Relaxed structures: C3H5N9

Hydrostatic pressure was applied to C3H5N9. The atoms and the lattice relaxed at each pressure.

C3H5N9 (P-1), at 1.5 GPa, relaxed in HSE06+D3 (VASP):
{"group": "P-1", "cell": {"a": 4.825, "b": 5.784, "c": 11.596, "alpha": 81.0, "beta": 89.55, "gamma": 73.88}, "sites": [["C", "2i", 0.2921, 0.0225, 0.2396], ["C", "2i", 0.3322, 0.9537, 0.6156], ["C", "2i", 0.4963, 0.8897, 0.1593], ["H", "2i", 0.0391, 0.2308, 0.5186], ["H", "2i", 0.1144, 0.1622, 0.1911], ["H", "2i", 0.1995, 0.895, 0.2952], ["H", "2i", 0.2533, 0.6999, 0.0738], ["H", "2i", 0.2909, 0.3163, 0.6032], ["N", "2i", 0.1228, 0.2634, 0.9252], ["N", "2i", 0.2057, 0.1879, 0.5793], ["N", "2i", 0.2315, 0.1114, 0.8502], ["N", "2i", 0.2561, 0.7666, 0.585], ["N", "2i", 0.315, 0.3531, 0.962], ["N", "2i", 0.3749, 0.3868, 0.2939], ["N", "2i", 0.4384, 0.1413, 0.3087], ["N", "2i", 0.4423, 0.5647, 0.6422], ["N", "2i", 0.4442, 0.7417, 0.09]]}

C3H5N9 (P-1), at 3 GPa, relaxed in HSE06+D3 (VASP):
{"group": "P-1", "cell": {"a": 4.781, "b": 5.721, "c": 11.299, "alpha": 80.38, "beta": 89.67, "gamma": 72.55}, "sites": [["C", "2i", 0.2723, 0.0336, 0.2375], ["C", "2i", 0.3401, 0.9505, 0.6158], ["C", "2i", 0.4831, 0.8943, 0.1579], ["H", "2i", 0.0315, 0.2358, 0.5189], ["H", "2i", 0.0932, 0.1792, 0.1859], ["H", "2i", 0.1772, 0.9066, 0.2943], ["H", "2i", 0.2463, 0.6936, 0.0746], ["H", "2i", 0.2925, 0.3177, 0.6035], ["N", "2i", 0.1255, 0.2676, 0.9245], ["N", "2i", 0.2042, 0.19, 0.5803], ["N", "2i", 0.2422, 0.1063, 0.8519], ["N", "2i", 0.2651, 0.7623, 0.5845], ["N", "2i", 0.3149, 0.3634, 0.9597], ["N", "2i", 0.3484, 0.4, 0.2955], ["N", "2i", 0.4202, 0.1503, 0.3088], ["N", "2i", 0.438, 0.737, 0.0909], ["N", "2i", 0.4629, 0.5543, 0.6406]]}
